Crystal record: RhCo5Ir3 (Imm2)

This crystal was modelled from RhCo8 (I4/mmm) by replacing 37.5% of the Co by Ir in an ordered pattern.

The geometry is from PBEsol (VASP, 450 eV cutoff) under symmetry constraints. Values from the machine-learned potential MACE-MPA-0 follow a separate relaxation.

Computing times, on virtual CPUs of a shared Intel Xeon server
Method | k-points | One run
PBEsol (VASP) | 10×10×10 | not given
MACE-MPA-0 | n/a | under 1 s on 1 CPU
PBEsol+DMFT (w2dynamics) | 10×10×10 | 16 min on 16 CPUs
One run is the wall time to compute the 9-atom cell from scratch, at fixed geometry with those k-points, plus any analysis of its bands, orbitals and charges, which differs between methods. DMFT's k-points and times are for primitive cells, which can have fewer atoms, and one run covers its bands and all the iterations of its loop.

The spins were started parallel, and another order may lie lower.

The crystal is orthorhombic (Imm2). Its primitive cell in fractional coordinates:
a, b, c = 5.747, 5.747, 5.747 Å; α, β, γ = 96.8°, 94.39°, 143.63°
Co 0.3324 0.3317 0.664
Co 0.6676 0.3317 0.9993
Co 0 0.3333 0.3333
Co 0.3345 0.0005 0.3351
Co 0.6655 0.0005 0.666
Ir 0.6699 0.6727 0.3425
Ir 0.3301 0.6727 0.0028
Ir 0 0.6601 0.6601
Rh 0 0.9968 0.9968

Property | Method and value
Formation energy (eV/atom) | MACE-MPA-0 gives 0.053
Volume per atom (Å³) | MACE-MPA-0 gives 12.69
Bulk modulus (GPa) | MACE-MPA-0 gives 248

Dynamical mean-field theory (PBEsol+DMFT in w2dynamics; U = 7.3 eV and J = 0.88 eV on Co d; U = 4.5 eV and J = 0.67 eV on Rh d) describes the paramagnet at 600 K. Such results depend on U and J. The paramagnet is a Fermi liquid. It has a mass enhancement of 1.5 and no large unscreened d moment.

At 0 K, MACE-MPA-0 finds no imaginary vibration in a supercell of 72 atoms. In PBEsol it is unstable against its elements.